Relaxed structures: Rb2PbTe2

One point defect at a time was put into Rb2PbTe2: Rb vacancy; Te vacancy; Pb vacancy. The perfect cell has 30 atoms. Its lattice was held, and the atoms relaxed.

Rb2PbTe2 (Ibam), relaxed in r2SCAN:
{"group": "Ibam", "cell": {"a": 8.254, "b": 14.903, "c": 7.666}, "sites": [["Pb", "4a", 0, 0, 0.25], ["Rb", "8j", 0.1673, 0.3582, 0], ["Te", "8j", 0.2224, 0.114, 0]]}

A neutral Rb vacancy in Rb2PbTe2 (Ibam), 30-atom cell, spin-polarized, relaxed in r2SCAN:
29
Lattice="4.1272 -7.4517 -3.8329 -4.1272 -7.4517 3.8329 -8.2544 0 -15.3315" pbc="T T T"
Pb -4.19 -7.445 -17.309
Te -5.866 -9.299 -15.671
Rb -6.728 -5.284 -15.276
Pb -4.2 -7.675 -13.436
Te -2.174 -9.091 -11.576
Te -5.705 -5.649 -11.571
Rb -5.3 -2.031 -11.639
Te -6.576 -13.33 -11.504
Te -10.689 -9.059 -11.532
Rb -9.398 -5.47 -11.482
Pb -4.216 -7.598 -9.653
Te -2.418 -5.771 -7.898
Rb -5.65 -12.726 -7.748
Rb -1.481 -9.529 -7.657
Rb -6.842 -5.272 -7.663
Rb -2.696 -2.113 -7.599
Te -5.844 -9.077 -7.338
Pb -4.071 -7.326 -5.66
Rb -2.913 -12.801 -3.898
Rb 1.309 -9.645 -3.894
Te -6.011 -5.708 -3.766
Te 2.188 -5.726 -3.754
Rb -1.44 -5.342 -3.761
Te -1.864 -1.682 -3.757
Te -2.363 -9.179 -3.689
Pb -4.148 -7.433 -1.852
Rb -1.22 -9.546 0.136
Te -2.195 -5.836 0.052
Pb -4.2 -7.354 1.919

A neutral Rb vacancy in Rb2PbTe2 (Ibam), 30-atom cell, spin-polarized, relaxed in PBEsol:
29
Lattice="4.1362 -7.2911 -3.7633 -4.1362 -7.2911 3.7633 -8.2725 0 -15.0534" pbc="T T T"
Pb -4.187 -7.244 -16.991
Te -5.884 -9.095 -15.35
Rb -6.788 -5.221 -15.033
Pb -4.189 -7.543 -13.189
Rb -5.276 -2.006 -11.5
Te -10.754 -8.896 -11.366
Te -5.747 -5.553 -11.371
Te -2.193 -8.935 -11.289
Rb -9.401 -5.378 -11.266
Te -6.515 -13.077 -11.203
Pb -4.225 -7.426 -9.457
Te -2.4 -5.638 -7.722
Rb -5.645 -12.488 -7.595
Rb -1.442 -9.314 -7.506
Rb -6.938 -5.194 -7.484
Rb -2.772 -2.036 -7.464
Te -5.866 -8.896 -7.219
Pb -4.097 -7.145 -5.554
Rb -2.948 -12.5 -3.797
Rb 1.325 -9.399 -3.814
Te 2.162 -5.588 -3.77
Te -2.327 -8.931 -3.68
Te -6.056 -5.596 -3.665
Rb -1.387 -5.208 -3.717
Te -1.89 -1.618 -3.731
Pb -4.141 -7.26 -1.829
Te -2.186 -5.689 0.028
Rb -1.172 -9.332 0.159
Pb -4.218 -7.179 1.864

A neutral Te vacancy in Rb2PbTe2 (Ibam), 30-atom cell, relaxed in r2SCAN:
29
Lattice="4.1272 -7.4517 -3.8329 -4.1272 -7.4517 3.8329 -8.2544 0 -15.3315" pbc="T T T"
Pb -4.436 -7.487 -16.791
Te -6.332 -9.24 -15.256
Rb -7.069 -5.306 -15.27
Te -6.734 -1.626 -14.893
Pb -4.372 -7.882 -13.294
Te -6.03 -5.637 -11.688
Rb -9.699 -5.31 -11.69
Te -1.616 -9.007 -11.541
Rb -7.302 -9.246 -11.43
Rb -5.37 -2.109 -11.351
Pb -4.059 -7.705 -10.038
Te -5.855 -9.26 -7.967
Rb -6.115 -5.112 -7.919
Rb -1.218 -9.513 -7.837
Te -2.302 -5.872 -7.827
Rb -5.266 -12.858 -7.592
Pb -4.047 -7.587 -5.933
Te -5.713 -5.687 -4.094
Rb -6.41 -9.678 -3.895
Rb -1.532 -5.327 -3.863
Rb -2.722 -12.809 -3.729
Rb 1.299 -9.505 -3.741
Te -2.366 -9.165 -3.745
Te 2.137 -5.729 -3.708
Te -1.716 -1.672 -3.632
Pb -4.183 -7.383 -1.915
Rb -1.75 -9.581 0.038
Te -2.429 -5.696 -0.009
Pb -4.206 -7.353 2.135

A neutral Te vacancy in Rb2PbTe2 (Ibam), 30-atom cell, relaxed in PBEsol:
29
Lattice="4.1362 -7.2911 -3.7633 -4.1362 -7.2911 3.7633 -8.2725 0 -15.0534" pbc="T T T"
Pb -4.486 -7.41 -16.533
Te -6.364 -9.141 -14.97
Rb -7.062 -5.182 -14.995
Pb -4.373 -7.75 -13.086
Te -5.922 -5.482 -11.489
Rb -9.549 -5.257 -11.488
Te -1.631 -8.737 -11.389
Rb -7.266 -9.119 -11.234
Rb -5.375 -1.976 -11.192
Te -10.786 -8.842 -10.955
Pb -4.087 -7.534 -9.85
Te -5.953 -8.984 -7.77
Rb -6.109 -4.961 -7.772
Rb -1.19 -9.277 -7.718
Te -2.346 -5.731 -7.707
Rb -2.348 -2.135 -7.579
Rb -5.275 -12.504 -7.436
Pb -4.087 -7.411 -5.803
Te -5.769 -5.548 -3.974
Rb -1.53 -5.235 -3.763
Rb 1.209 -9.333 -3.684
Te -2.412 -9.01 -3.677
Rb -2.831 -12.579 -3.645
Te 2.068 -5.655 -3.57
Te -1.73 -1.636 -3.583
Pb -4.177 -7.215 -1.853
Te -2.352 -5.608 0.037
Rb -1.719 -9.401 0.064
Pb -4.223 -7.159 2.105

A neutral Pb vacancy in Rb2PbTe2 (Ibam), 30-atom cell, spin-polarized, relaxed in r2SCAN:
{"group": "C2", "cell": {"a": 11.265, "b": 14.903, "c": 17.412, "beta": 104.58}, "sites": [["Pb", "2b", 0, 0.2459, 0.5], ["Pb", "4c", 0.1552, 0.2429, 0.3305], ["Pb", "4c", 0.1761, 0.7543, 0.832], ["Rb", "4c", 0.0126, 0.3942, 0.134], ["Rb", "4c", 0.0348, 0.6001, 0.6405], ["Rb", "4c", 0.1088, 0.8897, 0.152], ["Rb", "4c", 0.1591, 0.1046, 0.7008], ["Rb", "4c", 0.19, 0.8832, 0.463], ["Rb", "4c", 0.2463, 0.1295, 0.9736], ["Te", "4c", 0.0363, 0.6389, 0.1615], ["Te", "4c", 0.0767, 0.353, 0.6645], ["Te", "4c", 0.0928, 0.1413, 0.166], ["Te", "4c", 0.1157, 0.8599, 0.6752], ["Te", "4c", 0.2267, 0.1299, 0.4906], ["Te", "4c", 0.2298, 0.8806, 0.9687]]}

A neutral Pb vacancy in Rb2PbTe2 (Ibam), 30-atom cell, spin-polarized, relaxed in PBEsol:
{"group": "C2", "cell": {"a": 11.184, "b": 14.582, "c": 17.177, "beta": 103.51}, "sites": [["Pb", "2b", 0, 0.2451, 0.5], ["Pb", "4c", 0.1547, 0.2416, 0.3312], ["Pb", "4c", 0.1782, 0.7541, 0.8302], ["Rb", "4c", 0.0078, 0.3932, 0.1318], ["Rb", "4c", 0.0306, 0.6008, 0.639], ["Rb", "4c", 0.1036, 0.8901, 0.1484], ["Rb", "4c", 0.1636, 0.1049, 0.7044], ["Rb", "4c", 0.1868, 0.8826, 0.461], ["Rb", "4c", 0.2496, 0.1308, 0.9748], ["Te", "4c", 0.0358, 0.6386, 0.1613], ["Te", "4c", 0.0765, 0.3526, 0.6634], ["Te", "4c", 0.0874, 0.1415, 0.166], ["Te", "4c", 0.1167, 0.8597, 0.672], ["Te", "4c", 0.229, 0.1298, 0.4915], ["Te", "4c", 0.2297, 0.882, 0.9678]]}
